Relaxed structures: Pt3Al

Biaxial strain was applied to Pt3Al in the (001) plane. Positive strain is tensile. The atoms and the rest of the lattice relaxed, so that the only stress is the imposed one.

Pt3Al (Pm-3m), -1.2% biaxial strain in the (001) plane, relaxed in r2SCAN (our DFT code):
{"group": "P4/mmm", "cell": {"a": 3.843, "c": 3.938}, "sites": [["Al", "1a", 0, 0, 0], ["Pt", "1c", 0.5, 0.5, 0], ["Pt", "2e", 0, 0.5, 0.5]]}

Pt3Al (Pm-3m), -1.2% biaxial strain in the (001) plane, relaxed in PBEsol (our DFT code):
{"group": "P4/mmm", "cell": {"a": 3.827, "c": 3.922}, "sites": [["Al", "1a", 0, 0, 0], ["Pt", "1c", 0.5, 0.5, 0], ["Pt", "2e", 0, 0.5, 0.5]]}

Pt3Al (Pm-3m), -1.2% biaxial strain in the (001) plane, relaxed in OFR2 (VASP):
{"group": "P4/mmm", "cell": {"a": 3.831, "c": 3.927}, "sites": [["Al", "1a", 0, 0, 0], ["Pt", "1c", 0.5, 0.5, 0], ["Pt", "2e", 0, 0.5, 0.5]]}

Pt3Al (Pm-3m), -1.2% biaxial strain in the (001) plane, relaxed in HSE06 (our DFT code):
{"group": "P4/mmm", "cell": {"a": 3.833, "c": 3.929}, "sites": [["Al", "1a", 0, 0, 0], ["Pt", "1c", 0.5, 0.5, 0], ["Pt", "2e", 0, 0.5, 0.5]]}

Pt3Al (Pm-3m), -2.4% biaxial strain in the (001) plane, relaxed in r2SCAN (our DFT code):
{"group": "P4/mmm", "cell": {"a": 3.796, "c": 3.987}, "sites": [["Al", "1a", 0, 0, 0], ["Pt", "1c", 0.5, 0.5, 0], ["Pt", "2e", 0, 0.5, 0.5]]}

Pt3Al (Pm-3m), -2.4% biaxial strain in the (001) plane, relaxed in PBEsol (our DFT code):
{"group": "P4/mmm", "cell": {"a": 3.781, "c": 3.97}, "sites": [["Al", "1a", 0, 0, 0], ["Pt", "1c", 0.5, 0.5, 0], ["Pt", "2e", 0, 0.5, 0.5]]}

Pt3Al (Pm-3m), -2.4% biaxial strain in the (001) plane, relaxed in OFR2 (VASP):
{"group": "P4/mmm", "cell": {"a": 3.785, "c": 3.976}, "sites": [["Al", "1a", 0, 0, 0], ["Pt", "1c", 0.5, 0.5, 0], ["Pt", "2e", 0, 0.5, 0.5]]}

Pt3Al (Pm-3m), -2.4% biaxial strain in the (001) plane, relaxed in HSE06 (our DFT code):
{"group": "P4/mmm", "cell": {"a": 3.786, "c": 3.977}, "sites": [["Al", "1a", 0, 0, 0], ["Pt", "1c", 0.5, 0.5, 0], ["Pt", "2e", 0, 0.5, 0.5]]}

Pt3Al (Pm-3m), -3.6% biaxial strain in the (001) plane, relaxed in r2SCAN (our DFT code):
{"group": "P4/mmm", "cell": {"a": 3.749, "c": 4.04}, "sites": [["Al", "1a", 0, 0, 0], ["Pt", "1c", 0.5, 0.5, 0], ["Pt", "2e", 0, 0.5, 0.5]]}

Pt3Al (Pm-3m), -3.6% biaxial strain in the (001) plane, relaxed in PBEsol (our DFT code):
{"group": "P4/mmm", "cell": {"a": 3.734, "c": 4.021}, "sites": [["Al", "1a", 0, 0, 0], ["Pt", "1c", 0.5, 0.5, 0], ["Pt", "2e", 0, 0.5, 0.5]]}

Pt3Al (Pm-3m), -3.6% biaxial strain in the (001) plane, relaxed in LDA (GPAW):
{"group": "P4/mmm", "cell": {"a": 3.708, "c": 3.999}, "sites": [["Al", "1a", 0, 0, 0], ["Pt", "1c", 0.5, 0.5, 0], ["Pt", "2e", 0, 0.5, 0.5]]}

Pt3Al (Pm-3m), -3.6% biaxial strain in the (001) plane, relaxed in OFR2 (VASP):
{"group": "P4/mmm", "cell": {"a": 3.738, "c": 4.03}, "sites": [["Al", "1a", 0, 0, 0], ["Pt", "1c", 0.5, 0.5, 0], ["Pt", "2e", 0, 0.5, 0.5]]}

Pt3Al (Pm-3m), -3.6% biaxial strain in the (001) plane, relaxed in HSE06 (our DFT code):
{"group": "P4/mmm", "cell": {"a": 3.74, "c": 4.029}, "sites": [["Al", "1a", 0, 0, 0], ["Pt", "1c", 0.5, 0.5, 0], ["Pt", "2e", 0, 0.5, 0.5]]}

Pt3Al (Pm-3m), -3.6% biaxial strain in the (001) plane, other dimensions held, relaxed in r2SCAN (our DFT code):
{"group": "P4/mmm", "cell": {"a": 3.749, "c": 3.889}, "sites": [["Al", "1a", 0, 0, 0], ["Pt", "1c", 0.5, 0.5, 0], ["Pt", "2e", 0, 0.5, 0.5]]}

Pt3Al (Pm-3m), -3.6% biaxial strain in the (001) plane, other dimensions held, relaxed in PBEsol (our DFT code):
{"group": "P4/mmm", "cell": {"a": 3.734, "c": 3.874}, "sites": [["Al", "1a", 0, 0, 0], ["Pt", "1c", 0.5, 0.5, 0], ["Pt", "2e", 0, 0.5, 0.5]]}

Pt3Al (Pm-3m), -3.6% biaxial strain in the (001) plane, other dimensions held, relaxed in OFR2 (VASP):
{"group": "P4/mmm", "cell": {"a": 3.738, "c": 3.878}, "sites": [["Al", "1a", 0, 0, 0], ["Pt", "1c", 0.5, 0.5, 0], ["Pt", "2e", 0, 0.5, 0.5]]}

Pt3Al (Pm-3m), -3.6% biaxial strain in the (001) plane, other dimensions held, relaxed in HSE06 (our DFT code):
{"group": "P4/mmm", "cell": {"a": 3.74, "c": 3.879}, "sites": [["Al", "1a", 0, 0, 0], ["Pt", "1c", 0.5, 0.5, 0], ["Pt", "2e", 0, 0.5, 0.5]]}
